Relaxed structures: ZrMoSe3Te

In ZrMoSe3Te, one Se atom in 12 (site 2 of 3) was replaced by Cl, As or Sb. All runs used one cell of 24 atoms, in which the atoms and the lattice relaxed.

Cl substituting for Se (site 2 of 3) in ZrMoSe3Te (P3m1), 1 in 12, relaxed in r2SCAN+rVV10:
{"group": "P3m1", "cell": {"a": 7.082, "c": 13.307}, "sites": [["Cl", "1a", 0, 0, 0.371], ["Mo", "1c", "2/3", "1/3", 0.2548], ["Mo", "3d", 0.1682, 0.3364, 0.2572], ["Se", "1a", 0, 0, 0.1396], ["Se", "1c", "2/3", "1/3", 0.61], ["Se", "3d", 0.004, 0.502, 0.1374], ["Se", "3d", 0.1669, 0.3339, 0.6095], ["Se", "3d", 0.5006, 0.0011, 0.3744], ["Te", "1c", "2/3", "1/3", 0.8883], ["Te", "3d", 0.1665, 0.3329, 0.8878], ["Zr", "1a", 0, 0, 0.7334], ["Zr", "3d", 0.5, 0, 0.7346]]}

Cl substituting for Se (site 2 of 3) in ZrMoSe3Te (P3m1), 1 in 12, relaxed in rVV10:
{"group": "P3m1", "cell": {"a": 7.144, "c": 13.372}, "sites": [["Cl", "1a", 0, 0, 0.3727], ["Mo", "1c", "2/3", "1/3", 0.2553], ["Mo", "3d", 0.1682, 0.3364, 0.2577], ["Se", "1a", 0, 0, 0.1377], ["Se", "1c", "2/3", "1/3", 0.6072], ["Se", "3d", 0.0039, 0.502, 0.1358], ["Se", "3d", 0.167, 0.334, 0.6067], ["Se", "3d", 0.5005, 0.0011, 0.3771], ["Te", "1c", "2/3", "1/3", 0.891], ["Te", "3d", 0.1664, 0.3328, 0.8904], ["Zr", "1a", 0, 0, 0.7323], ["Zr", "3d", 0.5, 0, 0.7336]]}

As substituting for Se (site 2 of 3) in ZrMoSe3Te (P3m1), 1 in 12, relaxed in r2SCAN+rVV10:
{"group": "P3m1", "cell": {"a": 7.08, "c": 13.266}, "sites": [["As", "1a", 0, 0, 0.3736], ["Mo", "1c", "2/3", "1/3", 0.2582], ["Mo", "3d", 0.167, 0.3339, 0.2567], ["Se", "1a", 0, 0, 0.1383], ["Se", "1c", "2/3", "1/3", 0.6074], ["Se", "3d", 0.0005, 0.5003, 0.376], ["Se", "3d", 0.1661, 0.3322, 0.6085], ["Se", "3d", 0.5014, 0.0027, 0.1381], ["Te", "1c", "2/3", "1/3", 0.8879], ["Te", "3d", 0.1671, 0.3342, 0.8884], ["Zr", "1a", 0, 0, 0.7349], ["Zr", "3d", 0.0001, 0.5, 0.7322]]}

As substituting for Se (site 2 of 3) in ZrMoSe3Te (P3m1), 1 in 12, relaxed in rVV10:
{"group": "P3m1", "cell": {"a": 7.139, "c": 13.375}, "sites": [["As", "1a", 0, 0, 0.3762], ["Mo", "1c", "2/3", "1/3", 0.2581], ["Mo", "3d", 0.167, 0.3339, 0.2568], ["Se", "1a", 0, 0, 0.1371], ["Se", "1c", "2/3", "1/3", 0.605], ["Se", "3d", 0.0004, 0.5002, 0.3777], ["Se", "3d", 0.1659, 0.3318, 0.6062], ["Se", "3d", 0.5013, 0.0026, 0.1366], ["Te", "1c", "2/3", "1/3", 0.8906], ["Te", "3d", 0.1673, 0.3345, 0.8911], ["Zr", "1a", 0, 0, 0.7344], ["Zr", "3d", 0.0001, 0.5, 0.7312]]}

Sb substituting for Se (site 2 of 3) in ZrMoSe3Te (P3m1), 1 in 12, relaxed in r2SCAN+rVV10:
{"group": "P3m1", "cell": {"a": 7.127, "c": 13.252}, "sites": [["Mo", "1c", "2/3", "1/3", 0.2544], ["Mo", "3d", 0.1714, 0.3427, 0.2521], ["Sb", "1a", 0, 0, 0.3881], ["Se", "1a", 0, 0, 0.1412], ["Se", "1c", "2/3", "1/3", 0.6087], ["Se", "3d", 0.0013, 0.5006, 0.3724], ["Se", "3d", 0.1658, 0.3315, 0.6116], ["Se", "3d", 0.5018, 0.0036, 0.1341], ["Te", "1c", "2/3", "1/3", 0.8883], ["Te", "3d", 0.1675, 0.3351, 0.8893], ["Zr", "1a", 0, 0, 0.7396], ["Zr", "3d", 0.5002, 0.0004, 0.7338]]}

Sb substituting for Se (site 2 of 3) in ZrMoSe3Te (P3m1), 1 in 12, relaxed in rVV10:
{"group": "P3m1", "cell": {"a": 7.187, "c": 13.377}, "sites": [["Mo", "1c", "2/3", "1/3", 0.2544], ["Mo", "3d", 0.1712, 0.3423, 0.2524], ["Sb", "1a", 0, 0, 0.3908], ["Se", "1a", 0, 0, 0.14], ["Se", "1c", "2/3", "1/3", 0.6063], ["Se", "3d", 0.0011, 0.5005, 0.3741], ["Se", "3d", 0.1655, 0.331, 0.6094], ["Se", "3d", 0.5017, 0.0033, 0.133], ["Te", "1c", "2/3", "1/3", 0.8904], ["Te", "3d", 0.1677, 0.3354, 0.8916], ["Zr", "1a", 0, 0, 0.7391], ["Zr", "3d", 0.5002, 0.0004, 0.7325]]}
